Relaxed structures: Ti4Co7Ge6

One point defect at a time was put into Ti4Co7Ge6: Ti vacancy; Ge-on-Co antisite (4-fold site). The perfect cell has 34 atoms. Its lattice was held, and the atoms relaxed.

A neutral Ge-on-Co antisite (4-fold site) in Ti4Co7Ge6 (Im-3m), 34-atom cell, relaxed in PBEsol (VASP):
{"group": "P-4m2", "cell": {"a": 7.56, "c": 7.56}, "sites": [["Co", "1b", 0.5, 0.5, 0], ["Co", "1c", 0.5, 0.5, 0.5], ["Co", "1d", 0, 0, 0.5], ["Co", "2g", 0, 0.5, 0.2462], ["Co", "4j", 0, 0.2484, 0.7461], ["Co", "4k", 0.2494, 0.5, 0.7477], ["Ge", "1a", 0, 0, 0], ["Ge", "2g", 0, 0.5, 0.5612], ["Ge", "2g", 0, 0.5, 0.9337], ["Ge", "4j", 0, 0.1983, 0.2673], ["Ge", "4k", 0.3132, 0.5, 0.245], ["Ti", "4h", 0.2469, 0.2469, 0], ["Ti", "4i", 0.2565, 0.2565, 0.5]]}
